Hf3Ti2S4Se6 (Cm)

The starting structure is that of HfSe2 (P-3m1), with 2/5 of the Se replaced by S and 2/5 of the Hf replaced by Ti in one ordered arrangement.

Method
We optimised the atoms and lattice with plane-wave r2SCAN+D3(BJ) in our DFT code, keeping the symmetry. We then ran the hybrid HSE06+D3(BJ) (our DFT code) and mBEEF (VASP) on the result. For comparison we relaxed it with rVV10 (our DFT code).

Computing times, on virtual CPUs of a shared AMD EPYC server
Method | k-points | One run
r2SCAN+D3(BJ) (our DFT code) | 9×4×9 | 2.4 min on 6 CPUs
r2SCAN+D3(BJ) (VASP) | 9×4×9 | not given
rVV10 (our DFT code) | 9×4×9 | 3.6 min on 4 CPUs
mBEEF (VASP) | 9×4×9 | not given
r2SCAN (our DFT code) | 9×4×9 | 3.5 min on 6 CPUs
HSE06+D3(BJ) (our DFT code) | 4×2×4 | 2.5 min on 4 CPUs
One run is the wall time to compute the 15-atom cell from scratch, at fixed geometry with those k-points, plus any analysis of its bands, orbitals and charges, which differs between methods. Semilocal runs correct the energies, forces and stresses of HSE06+D3(BJ) (our DFT code) for a coarse k-mesh, and a single run's time leaves them out.

The formation energy's elemental references include the S8 molecule. mBEEF is a meta-GGA that was fitted to molecules, solids and adsorption together. mBEEF typically makes a semiconductor's gap 0.5 eV too narrow. The HSE06+D3(BJ) k-mesh is coarse, which can put its gap about 0.05 eV off.

Properties
Property | Method and value
Band gap (eV) | r2SCAN+D3(BJ) gives 0.30, HSE06+D3(BJ) gives 0.76, rVV10 gives 0.07, mBEEF gives 0.40
Formation energy (eV/atom) | r2SCAN+D3(BJ) gives −1.564, rVV10 gives −1.344
Volume per atom (Å³) | r2SCAN+D3(BJ) gives 22.83, rVV10 gives 23.35

In r2SCAN+D3(BJ) the gap is indirect; the valence edge is mainly Se p; the conduction edge is mainly Ti d.

Structure
The crystal is monoclinic (Cm). Its primitive cell in POSCAR format:
Hf3Ti2S4Se6
1.0
0 3.6235 0
-1.9324 0 8.4524
11.2001 -1.8117 -0.0915
S Ti Se Hf
4 2 6 3
Direct
0.8915 0.9876 0.7829
0.1107 0.0058 0.2214
0.0862 0.5874 0.1725
0.4844 0.7986 0.9688
0.0011 0.9938 0.0022
0.1962 0.5995 0.3923
0.3136 0.6276 0.6272
0.7163 0.8154 0.4327
0.2818 0.1714 0.5637
0.6792 0.3847 0.3584
0.5218 0.2123 0.0436
0.9195 0.4254 0.839
0.4026 0.1938 0.8052
0.7986 0.4009 0.5973
0.5964 0.7958 0.1929